Relaxed structures: Li2SnI4

In Li2SnI4, one Sn atom in 5 was replaced by Ga, In or Bi. All runs used one cell of 35 atoms, in which the atoms and the lattice relaxed.

Ga substituting for Sn in Li2SnI4 (P-1), 1 in 5, relaxed in PBEsol (doubtful: the cells may differ in a second way, such as a distortion that only some of them made, so their differences needn't come from the stated change):
{"group": "P-1", "cell": {"a": 9.892, "b": 11.423, "c": 11.872, "alpha": 81.79, "beta": 66.06, "gamma": 86.04}, "sites": [["Ga", "1a", 0, 0, 0], ["I", "2i", 0.006, 0.7699, 0.1618], ["I", "2i", 0.0773, 0.3419, 0.4276], ["I", "2i", 0.1124, 0.8644, 0.7841], ["I", "2i", 0.1856, 0.44, 0.0365], ["I", "2i", 0.2147, 0.9641, 0.3694], ["I", "2i", 0.283, 0.5503, 0.6304], ["I", "2i", 0.3041, 0.034, 0.9809], ["I", "2i", 0.3855, 0.6438, 0.2306], ["I", "2i", 0.4144, 0.1642, 0.5669], ["I", "2i", 0.4844, 0.7437, 0.822], ["Li", "2i", 0.0859, 0.4468, 0.8518], ["Li", "2i", 0.1126, 0.7561, 0.344], ["Li", "2i", 0.2781, 0.658, 0.0483], ["Li", "2i", 0.3164, 0.9481, 0.5554], ["Li", "2i", 0.4906, 0.8592, 0.2415], ["Sn", "2i", 0.1975, 0.1978, 0.2009], ["Sn", "2i", 0.3963, 0.4039, 0.4007]]}

Ga substituting for Sn in Li2SnI4 (P-1), 1 in 5, relaxed in r2SCAN:
{"group": "P-1", "cell": {"a": 10.058, "b": 11.688, "c": 12.069, "alpha": 82.59, "beta": 65.71, "gamma": 86.61}, "sites": [["Ga", "1a", 0, 0, 0], ["I", "2i", 0.0144, 0.7709, 0.1565], ["I", "2i", 0.0773, 0.3352, 0.4316], ["I", "2i", 0.1118, 0.8705, 0.779], ["I", "2i", 0.1781, 0.4373, 0.0425], ["I", "2i", 0.2215, 0.9663, 0.3628], ["I", "2i", 0.2849, 0.5421, 0.6358], ["I", "2i", 0.3026, 0.0432, 0.9733], ["I", "2i", 0.3803, 0.6419, 0.2363], ["I", "2i", 0.4223, 0.1661, 0.5589], ["I", "2i", 0.4845, 0.7356, 0.8287], ["Li", "2i", 0.0877, 0.4404, 0.8549], ["Li", "2i", 0.1117, 0.7614, 0.3422], ["Li", "2i", 0.28, 0.6497, 0.0525], ["Li", "2i", 0.3133, 0.9554, 0.5521], ["Li", "2i", 0.4933, 0.8518, 0.2465], ["Sn", "2i", 0.1959, 0.1981, 0.2016], ["Sn", "2i", 0.3991, 0.4035, 0.3981]]}

Ga substituting for Sn in Li2SnI4 (P-1), 1 in 5, relaxed in HSE06:
{"group": "P-1", "cell": {"a": 10.144, "b": 11.718, "c": 12.074, "alpha": 82.82, "beta": 65.59, "gamma": 87.06}, "sites": [["Ga", "1a", 0, 0, 0], ["I", "2i", 0.0224, 0.7712, 0.1524], ["I", "2i", 0.0816, 0.3327, 0.4338], ["I", "2i", 0.1104, 0.8748, 0.7778], ["I", "2i", 0.1733, 0.4373, 0.0446], ["I", "2i", 0.2264, 0.9652, 0.3588], ["I", "2i", 0.2858, 0.538, 0.636], ["I", "2i", 0.2989, 0.0536, 0.9685], ["I", "2i", 0.3757, 0.6402, 0.2389], ["I", "2i", 0.4275, 0.1656, 0.5556], ["I", "2i", 0.4872, 0.7355, 0.8314], ["Li", "2i", 0.0872, 0.4379, 0.8553], ["Li", "2i", 0.1123, 0.7615, 0.3414], ["Li", "2i", 0.2819, 0.6472, 0.0526], ["Li", "2i", 0.3125, 0.958, 0.5503], ["Li", "2i", 0.4919, 0.8469, 0.2496], ["Sn", "2i", 0.1962, 0.198, 0.2004], ["Sn", "2i", 0.3995, 0.4022, 0.3982]]}

In substituting for Sn in Li2SnI4 (P-1), 1 in 5, relaxed in PBEsol:
{"group": "P-1", "cell": {"a": 10.157, "b": 10.573, "c": 11.347, "alpha": 76.32, "beta": 73.83, "gamma": 86.76}, "sites": [["I", "2i", 0.01, 0.2588, 0.798], ["I", "2i", 0.0904, 0.3715, 0.3965], ["I", "2i", 0.1129, 0.826, 0.8057], ["I", "2i", 0.1921, 0.9406, 0.4032], ["I", "2i", 0.2072, 0.4615, 0.9996], ["I", "2i", 0.2951, 0.5748, 0.5998], ["I", "2i", 0.3068, 0.0201, 0.0023], ["I", "2i", 0.3935, 0.138, 0.6021], ["I", "2i", 0.4049, 0.6607, 0.1996], ["I", "2i", 0.4996, 0.2303, 0.2014], ["In", "1a", 0, 0, 0], ["Li", "2i", 0.0498, 0.5085, 0.8262], ["Li", "2i", 0.1497, 0.6942, 0.3722], ["Li", "2i", 0.2453, 0.7148, 0.0255], ["Li", "2i", 0.3517, 0.8875, 0.5753], ["Li", "2i", 0.447, 0.9111, 0.2268], ["Sn", "2i", 0.1957, 0.1997, 0.1992], ["Sn", "2i", 0.3975, 0.4003, 0.4013]]}

Bi substituting for Sn in Li2SnI4 (P-1), 1 in 5, spin-polarized, relaxed in PBEsol (doubtful: the cells may differ in a second way, such as a distortion that only some of them made, so their differences needn't come from the stated change):
{"group": "P-1", "cell": {"a": 10.047, "b": 11.655, "c": 11.872, "alpha": 93.95, "beta": 114.48, "gamma": 92.47}, "sites": [["Bi", "1a", 0, 0, 0], ["I", "2i", 0.0237, 0.1644, 0.4445], ["I", "2i", 0.0812, 0.5526, 0.3705], ["I", "2i", 0.104, 0.8533, 0.2233], ["I", "2i", 0.2073, 0.2592, 0.182], ["I", "2i", 0.2131, 0.5773, 0.0317], ["I", "2i", 0.2844, 0.9565, 0.9681], ["I", "2i", 0.323, 0.2707, 0.8398], ["I", "2i", 0.3626, 0.6333, 0.7581], ["I", "2i", 0.4148, 0.9643, 0.6406], ["I", "2i", 0.4949, 0.6508, 0.4185], ["Li", "2i", 0.0733, 0.4557, 0.1531], ["Li", "2i", 0.1385, 0.9553, 0.4505], ["Li", "2i", 0.251, 0.8473, 0.7453], ["Li", "2i", 0.351, 0.373, 0.0668], ["Li", "2i", 0.4822, 0.2535, 0.3572], ["Sn", "2i", 0.203, 0.4012, 0.5987], ["Sn", "2i", 0.3999, 0.8001, 0.1976]]}

Bi substituting for Sn in Li2SnI4 (P-1), 1 in 5, spin-polarized, relaxed in r2SCAN:
{"group": "P-1", "cell": {"a": 10.215, "b": 11.896, "c": 12.059, "alpha": 93.91, "beta": 114.38, "gamma": 92.25}, "sites": [["Bi", "1a", 0, 0, 0], ["I", "2i", 0.0234, 0.1654, 0.4487], ["I", "2i", 0.0729, 0.5481, 0.3657], ["I", "2i", 0.112, 0.8621, 0.2281], ["I", "2i", 0.2096, 0.2617, 0.1819], ["I", "2i", 0.2127, 0.5782, 0.0366], ["I", "2i", 0.2772, 0.9513, 0.9624], ["I", "2i", 0.3252, 0.2775, 0.8414], ["I", "2i", 0.3632, 0.6331, 0.7548], ["I", "2i", 0.4138, 0.9648, 0.6435], ["I", "2i", 0.4944, 0.6584, 0.4197], ["Li", "2i", 0.069, 0.4519, 0.1512], ["Li", "2i", 0.1412, 0.96, 0.4541], ["Li", "2i", 0.2472, 0.8444, 0.7421], ["Li", "2i", 0.3523, 0.3758, 0.0689], ["Li", "2i", 0.4798, 0.249, 0.3558], ["Sn", "2i", 0.2026, 0.4025, 0.602], ["Sn", "2i", 0.3999, 0.7989, 0.1984]]}

Bi substituting for Sn in Li2SnI4 (P-1), 1 in 5, spin-polarized, relaxed in HSE06:
{"group": "P-1", "cell": {"a": 10.258, "b": 11.948, "c": 12.088, "alpha": 94.19, "beta": 114.53, "gamma": 91.96}, "sites": [["Bi", "1a", 0, 0, 0], ["I", "2i", 0.0224, 0.1647, 0.452], ["I", "2i", 0.0697, 0.5461, 0.3644], ["I", "2i", 0.1153, 0.8663, 0.229], ["I", "2i", 0.2112, 0.5782, 0.0394], ["I", "2i", 0.2122, 0.2632, 0.1798], ["I", "2i", 0.2727, 0.9485, 0.9605], ["I", "2i", 0.3287, 0.2823, 0.8426], ["I", "2i", 0.3634, 0.6334, 0.7528], ["I", "2i", 0.4119, 0.9634, 0.6459], ["I", "2i", 0.4953, 0.6617, 0.4198], ["Li", "2i", 0.0687, 0.4505, 0.1509], ["Li", "2i", 0.1422, 0.9616, 0.4556], ["Li", "2i", 0.245, 0.8434, 0.7402], ["Li", "2i", 0.3537, 0.3781, 0.0703], ["Li", "2i", 0.4797, 0.2483, 0.3551], ["Sn", "2i", 0.2029, 0.403, 0.6031], ["Sn", "2i", 0.399, 0.7987, 0.1983]]}
